Relaxed structures: ZnSiN2

In ZnSiN2, every Si atom was replaced by Ge or Sn. Each began in the structure of ZnSiN2, and the atoms and the lattice relaxed within its symmetry.

ZnGeN2 (P-6m2), unstable to distortion according to a learned potential, relaxed in PBE+D3(BJ) (GPAW):
{"group": "P-6m2", "cell": {"a": 3.259, "c": 5.617}, "sites": [["Ge", "1b", 0, 0, 0.5], ["N", "1d", "1/3", "2/3", 0.5], ["N", "1e", "2/3", "1/3", 0], ["Zn", "1a", 0, 0, 0]]}
